Computed properties of Ba4As2S (Fd-3m)

This crystal was modelled from Ba4P2S (Fd-3m) by replacing P by As.

We optimised the atoms and lattice with plane-wave r2SCAN in VASP, keeping the symmetry. For comparison we relaxed it with the hybrid HSE06 (VASP) and PBEsol (VASP).

Computing times, on virtual CPUs of a shared Intel Xeon server
Method | k-points | One run
r2SCAN (VASP) | 4×4×4 | not given
r2SCAN (GPAW) | 4×4×4 | 12 min on 6 CPUs
PBEsol (VASP) | 4×4×4 | not given
GLLB-SC (GPAW) | 4×4×4 | 5 min on 4 CPUs
r2SCAN-L (VASP) | 4×4×4 | not given
PBE0 (VASP) | 2×2×2 | not given
HSE06 (VASP) | 2×2×2 | not given
One run is the wall time to compute the 14-atom cell from scratch, at fixed geometry with those k-points, plus any analysis of its bands, orbitals and charges, which differs between methods. Semilocal runs correct the energies, forces and stresses of PBE0 (VASP) and HSE06 (VASP) for a coarse k-mesh, and a single run's time leaves them out.

The formation energy's elemental references include the S8 molecule. The HSE06 k-mesh is coarse, which can put its gap about 0.05 eV off.

The crystal is cubic (Fd-3m). Its primitive cell in fractional coordinates:
a, b, c = 9.569, 9.569, 9.569 Å; α, β, γ = 60°, 60°, 60°
As 0.625 0.625 0.625
As 0.125 0.625 0.625
As 0.625 0.625 0.125
As 0.625 0.125 0.625
S 0 0 0
S 0.25 0.25 0.25
Ba 0.8656 0.8656 0.8656
Ba 0.3844 0.3844 0.3844
Ba 0.847 0.3844 0.3844
Ba 0.403 0.8656 0.8656
Ba 0.8656 0.8656 0.403
Ba 0.3844 0.3844 0.847
Ba 0.3844 0.847 0.3844
Ba 0.8656 0.403 0.8656

Band gap (eV): r2SCAN gives 1.14, HSE06 gives 1.53, PBEsol gives 0.81
Formation energy (eV/atom): r2SCAN gives −1.553, HSE06 gives −1.484, PBEsol gives −1.294
Volume per atom (Å³): r2SCAN gives 44.25, HSE06 gives 43.96, PBEsol gives 42.41
Bulk modulus (GPa): r2SCAN gives 28, PBEsol gives 29

In r2SCAN the gap is direct; the valence edge is mainly As p; the conduction edge is mainly As s, Ba d and Ba s. GLLB-SC in the program GPAW disagrees on the band gap, giving 2.58 eV. PBE0 typically makes a semiconductor's gap 0.5 eV too wide. The hybrid PBE0 in the program VASP disagrees on the band gap, giving 2.17 eV.

At 0 K, PBEsol finds no imaginary vibration at the zone centre.